Relaxed structures: ZnGeAs2

Biaxial strain was applied to ZnGeAs2 in the (001) plane. Positive strain is tensile. The atoms and the rest of the lattice relaxed, so that the only stress is the imposed one.

ZnGeAs2 (I-42d), +1.5% biaxial strain in the (001) plane, relaxed in r2SCAN (VASP):
{"group": "I-42d", "cell": {"a": 5.759, "c": 11.05}, "sites": [["As", "8d", 0.2478, 0.75, 0.625], ["Ge", "4b", 0, 0, 0.5], ["Zn", "4a", 0, 0, 0]]}

ZnGeAs2 (I-42d), +1.5% biaxial strain in the (001) plane, relaxed in PBEsol (GPAW):
{"group": "I-42d", "cell": {"a": 5.745, "c": 11.036}, "sites": [["As", "8d", 0.2494, 0.75, 0.125], ["Ge", "4b", 0, 0, 0.5], ["Zn", "4a", 0, 0, 0]]}

ZnGeAs2 (I-42d), +3% biaxial strain in the (001) plane, relaxed in r2SCAN (VASP):
{"group": "I-42d", "cell": {"a": 5.844, "c": 10.886}, "sites": [["As", "8d", 0.2465, 0.75, 0.625], ["Ge", "4b", 0, 0, 0.5], ["Zn", "4a", 0, 0, 0]]}

ZnGeAs2 (I-42d), +3% biaxial strain in the (001) plane, relaxed in PBEsol (GPAW):
{"group": "I-42d", "cell": {"a": 5.829, "c": 10.868}, "sites": [["As", "8d", 0.2494, 0.75, 0.625], ["Ge", "4b", 0, 0, 0.5], ["Zn", "4a", 0, 0, 0]]}

ZnGeAs2 (I-42d), +4.5% biaxial strain in the (001) plane, relaxed in r2SCAN (VASP):
{"group": "I-42d", "cell": {"a": 5.929, "c": 10.724}, "sites": [["As", "8d", 0.2452, 0.75, 0.625], ["Ge", "4b", 0, 0, 0.5], ["Zn", "4a", 0, 0, 0]]}

ZnGeAs2 (I-42d), +4.5% biaxial strain in the (001) plane, relaxed in PBEsol (GPAW):
{"group": "I-42d", "cell": {"a": 5.914, "c": 10.69}, "sites": [["As", "8d", 0.2481, 0.75, 0.625], ["Ge", "4b", 0, 0, 0.5], ["Zn", "4a", 0, 0, 0]]}

ZnGeAs2 (I-42d), +4.5% biaxial strain in the (001) plane, other dimensions held, relaxed in r2SCAN (VASP):
{"group": "I-42d", "cell": {"a": 5.929, "c": 11.207}, "sites": [["As", "8d", 0.2455, 0.75, 0.625], ["Ge", "4b", 0, 0, 0.5], ["Zn", "4a", 0, 0, 0]]}

ZnGeAs2 (I-42d), +4.5% biaxial strain in the (001) plane, other dimensions held, relaxed in PBEsol (GPAW):
{"group": "I-42d", "cell": {"a": 5.914, "c": 11.2}, "sites": [["As", "8d", 0.2482, 0.75, 0.625], ["Ge", "4b", 0, 0, 0.5], ["Zn", "4a", 0, 0, 0]]}
